Relaxed structures: La3FeAl3Si2

In La3FeAl3Si2, one Si atom in 6 was replaced by Ge or As. All runs used one cell of 27 atoms, in which the atoms and the lattice relaxed.

La3FeAl3Si2 (P31m), relaxed in r2SCAN (our DFT code):
{"group": "P31m", "cell": {"a": 7.145, "c": 4.409}, "sites": [["Al", "3c", 0, 0.2212, 0.5], ["Fe", "1a", 0, 0, 0.0002], ["La", "3c", 0, 0.6007, 0], ["Si", "2b", "1/3", "2/3", 0.4999]]}

La3FeAl3Si2 (P31m), relaxed in PBEsol (our DFT code):
{"group": "P31m", "cell": {"a": 7.023, "c": 4.377}, "sites": [["Al", "3c", 0, 0.2259, 0.4999], ["Fe", "1a", 0, 0, 0.0001], ["La", "3c", 0, 0.6012, 0], ["Si", "2b", "1/3", "2/3", 0.5]]}

La3FeAl3Si2 (P31m), relaxed in LDA (CP2K):
{"group": "P31m", "cell": {"a": 7.01, "c": 4.341}, "sites": [["Al", "3c", 0, 0.224, 0.5], ["Fe", "1a", 0, 0, 0.0002], ["La", "3c", 0, 0.6017, 0], ["Si", "2b", "1/3", "2/3", 0.5]]}

Ge substituting for Si in La3FeAl3Si2 (P31m), 1 in 6, relaxed in r2SCAN (our DFT code):
{"group": "R3", "cell": {"a": 12.406, "c": 13.212}, "sites": [["Al", "9b", 0.1449, 0.4044, 0.8333], ["Al", "9b", 0.1473, 0.4076, 0.1665], ["Al", "9b", 0.1485, 0.4071, 0.5002], ["Fe", "9b", 0.0005, 0.3337, 0.3332], ["Ge", "3a", 0, 0, 0.1667], ["La", "9b", 0.067, 0.8671, 0.6667], ["La", "9b", 0.0674, 0.8666, 0.3333], ["La", "9b", 0.0675, 0.8668, 0.0001], ["Si", "3a", 0, 0, 0.4995], ["Si", "3a", 0, 0, 0.8338], ["Si", "9b", 0.0007, 0.667, 0.5]]}

Ge substituting for Si in La3FeAl3Si2 (P31m), 1 in 6, relaxed in PBEsol (our DFT code):
{"group": "R3", "cell": {"a": 12.19, "c": 13.125}, "sites": [["Al", "9b", 0.1482, 0.406, 0.8333], ["Al", "9b", 0.1505, 0.409, 0.1666], ["Al", "9b", 0.1514, 0.4087, 0.5002], ["Fe", "9b", 0.0006, 0.3336, 0.3333], ["Ge", "3a", 0, 0, 0.1667], ["La", "9b", 0.0673, 0.8673, 0.6666], ["La", "9b", 0.0678, 0.8669, 0.9999], ["La", "9b", 0.0679, 0.8668, 0.3335], ["Si", "3a", 0, 0, 0.4995], ["Si", "3a", 0, 0, 0.8338], ["Si", "9b", 0.0004, 0.6667, 0.5]]}

Ge substituting for Si in La3FeAl3Si2 (P31m), 1 in 6, relaxed in LDA (CP2K):
{"group": "R3", "cell": {"a": 12.166, "c": 13.019}, "sites": [["Al", "9b", 0.1469, 0.4054, 0.1666], ["Al", "9b", 0.1493, 0.4084, 0.4999], ["Al", "9b", 0.1502, 0.4081, 0.8335], ["Fe", "9b", 0.0004, 0.3336, 0.6666], ["Ge", "3a", 0, 0, 0.5], ["La", "9b", 0.0676, 0.8674, 0], ["La", "9b", 0.068, 0.867, 0.3332], ["La", "9b", 0.0681, 0.8669, 0.6669], ["Si", "3a", 0, 0, 0.167], ["Si", "3a", 0, 0, 0.833], ["Si", "9b", 0.0003, 0.6668, 0.8333]]}

As substituting for Si in La3FeAl3Si2 (P31m), 1 in 6, relaxed in r2SCAN (our DFT code):
{"group": "R3", "cell": {"a": 12.449, "c": 13.14}, "sites": [["Al", "9b", 0.1358, 0.3951, 0.8335], ["Al", "9b", 0.1472, 0.4095, 0.1659], ["Al", "9b", 0.1532, 0.4079, 0.5006], ["As", "3a", 0, 0, 0.1668], ["Fe", "9b", 0.0006, 0.3336, 0.9998], ["La", "9b", 0.0666, 0.8678, 0.6666], ["La", "9b", 0.067, 0.866, 0.3318], ["La", "9b", 0.0675, 0.8669, 0.0017], ["Si", "3a", 0, 0, 0.4982], ["Si", "3a", 0, 0, 0.835], ["Si", "9b", 0.0032, 0.6684, 0.5001]]}

As substituting for Si in La3FeAl3Si2 (P31m), 1 in 6, relaxed in PBEsol (our DFT code):
{"group": "R3", "cell": {"a": 12.229, "c": 13.052}, "sites": [["Al", "9b", 0.1416, 0.399, 0.1668], ["Al", "9b", 0.1502, 0.4097, 0.4997], ["Al", "9b", 0.1543, 0.4092, 0.8336], ["As", "3a", 0, 0, 0.5002], ["Fe", "9b", 0, 0.3341, 0], ["La", "9b", 0.0672, 0.8676, 0.9998], ["La", "9b", 0.0673, 0.8664, 0.6659], ["La", "9b", 0.0677, 0.8672, 0.3342], ["Si", "3a", 0, 0, 0.1674], ["Si", "3a", 0, 0, 0.8324], ["Si", "9b", 0.0015, 0.6673, 0.8333]]}

As substituting for Si in La3FeAl3Si2 (P31m), 1 in 6, relaxed in LDA (CP2K):
{"group": "R3", "cell": {"a": 12.207, "c": 12.942}, "sites": [["Al", "9b", 0.1394, 0.3977, 0.1669], ["Al", "9b", 0.1491, 0.4095, 0.4996], ["Al", "9b", 0.1536, 0.4086, 0.8336], ["As", "3a", 0, 0, 0.5002], ["Fe", "9b", 0.0006, 0.3334, 0.3333], ["La", "9b", 0.0675, 0.8666, 0.6656], ["La", "9b", 0.0676, 0.8678, 0.9999], ["La", "9b", 0.0679, 0.8674, 0.3345], ["Si", "3a", 0, 0, 0.1675], ["Si", "3a", 0, 0, 0.8324], ["Si", "9b", 0.002, 0.6677, 0.8333]]}
